Relaxed structures: WTi3C4

In WTi3C4, one Ti atom in 12 (site 2 of 2) was replaced by Zr, Hf or Ta. All runs used one cell of 32 atoms, in which the atoms and the lattice relaxed.

WTi3C4 (R-3m), relaxed in r2SCAN+SOC:
{"group": "R-3m", "cell": {"a": 3.059, "c": 30.092}, "sites": [["C", "6c", 0, 0, 0.125], ["C", "6c", 0, 0, 0.375], ["Ti", "3b", 0, 0, 0.5], ["Ti", "6c", 0, 0, 0.2495], ["W", "3a", 0, 0, 0]]}

Zr substituting for Ti (site 2 of 2) in WTi3C4 (R-3m), 1 in 12, relaxed in r2SCAN:
{"group": "R-3m", "cell": {"a": 6.158, "c": 30.264}, "sites": [["C", "6c", 0, 0, 0.1254], ["C", "6c", 0, 0, 0.3753], ["C", "18h", 0.0007, 0.5004, 0.1255], ["C", "18h", 0.0088, 0.5044, 0.3764], ["Ti", "6c", 0, 0, 0.2495], ["Ti", "9e", 0, 0.5, 0], ["Ti", "18h", 0.0022, 0.5011, 0.2496], ["W", "3b", 0, 0, 0.5], ["W", "9d", 0, 0.5, 0.5], ["Zr", "3a", 0, 0, 0]]}

Zr substituting for Ti (site 2 of 2) in WTi3C4 (R-3m), 1 in 12, relaxed in PBE:
{"group": "R-3m", "cell": {"a": 6.168, "c": 30.325}, "sites": [["C", "6c", 0, 0, 0.1253], ["C", "6c", 0, 0, 0.3753], ["C", "18h", 0.0007, 0.5003, 0.1254], ["C", "18h", 0.0087, 0.5044, 0.3764], ["Ti", "6c", 0, 0, 0.2495], ["Ti", "9e", 0, 0.5, 0], ["Ti", "18h", 0.0021, 0.501, 0.2497], ["W", "3b", 0, 0, 0.5], ["W", "9d", 0, 0.5, 0.5], ["Zr", "3a", 0, 0, 0]]}

Zr substituting for Ti (site 2 of 2) in WTi3C4 (R-3m), 1 in 12, relaxed in r2SCAN+SOC:
{"group": "R-3m", "cell": {"a": 6.156, "c": 30.268}, "sites": [["C", "6c", 0, 0, 0.1247], ["C", "6c", 0, 0, 0.3746], ["C", "18h", 0.0007, 0.5004, 0.6255], ["C", "18h", 0.0088, 0.5044, 0.8764], ["Ti", "6c", 0, 0, 0.2505], ["Ti", "9d", 0, 0.5, 0.5], ["Ti", "18h", 0.0022, 0.5011, 0.7496], ["W", "3a", 0, 0, 0], ["W", "9e", 0, 0.5, 0], ["Zr", "3b", 0, 0, 0.5]]}

Hf substituting for Ti (site 2 of 2) in WTi3C4 (R-3m), 1 in 12, relaxed in r2SCAN:
{"group": "R-3m", "cell": {"a": 6.151, "c": 30.228}, "sites": [["C", "6c", 0, 0, 0.1253], ["C", "6c", 0, 0, 0.3753], ["C", "18h", 0.0005, 0.5003, 0.1254], ["C", "18h", 0.0069, 0.5034, 0.3761], ["Hf", "3a", 0, 0, 0], ["Ti", "6c", 0, 0, 0.2498], ["Ti", "9e", 0, 0.5, 0], ["Ti", "18h", 0.0019, 0.5009, 0.2497], ["W", "3b", 0, 0, 0.5], ["W", "9d", 0, 0.5, 0.5]]}

Hf substituting for Ti (site 2 of 2) in WTi3C4 (R-3m), 1 in 12, relaxed in r2SCAN+SOC:
{"group": "R-3m", "cell": {"a": 6.149, "c": 30.231}, "sites": [["C", "6c", 0, 0, 0.1254], ["C", "6c", 0, 0, 0.3753], ["C", "18h", 0.0005, 0.5003, 0.1254], ["C", "18h", 0.0068, 0.5034, 0.3761], ["Hf", "3a", 0, 0, 0], ["Ti", "6c", 0, 0, 0.2498], ["Ti", "9e", 0, 0.5, 0], ["Ti", "18h", 0.0019, 0.5009, 0.2497], ["W", "3b", 0, 0, 0.5], ["W", "9d", 0, 0.5, 0.5]]}

Ta substituting for Ti (site 2 of 2) in WTi3C4 (R-3m), 1 in 12, relaxed in r2SCAN:
{"group": "R-3m", "cell": {"a": 6.133, "c": 30.154}, "sites": [["C", "6c", 0, 0, 0.1251], ["C", "6c", 0, 0, 0.3752], ["C", "18h", 0, 0.5, 0.8748], ["C", "18h", 0.0017, 0.5009, 0.3753], ["Ta", "3a", 0, 0, 0], ["Ti", "6c", 0, 0, 0.2504], ["Ti", "9e", 0, 0.5, 0], ["Ti", "18h", 0.0014, 0.5007, 0.2499], ["W", "3b", 0, 0, 0.5], ["W", "9d", 0, 0.5, 0.5]]}

Ta substituting for Ti (site 2 of 2) in WTi3C4 (R-3m), 1 in 12, relaxed in PBE:
{"group": "R-3m", "cell": {"a": 6.145, "c": 30.216}, "sites": [["C", "6c", 0, 0, 0.125], ["C", "6c", 0, 0, 0.3751], ["C", "18h", 0, 0.5, 0.1251], ["C", "18h", 0.0021, 0.501, 0.3753], ["Ta", "3a", 0, 0, 0], ["Ti", "6c", 0, 0, 0.2505], ["Ti", "9e", 0, 0.5, 0], ["Ti", "18h", 0.0014, 0.5007, 0.25], ["W", "3b", 0, 0, 0.5], ["W", "9d", 0, 0.5, 0.5]]}
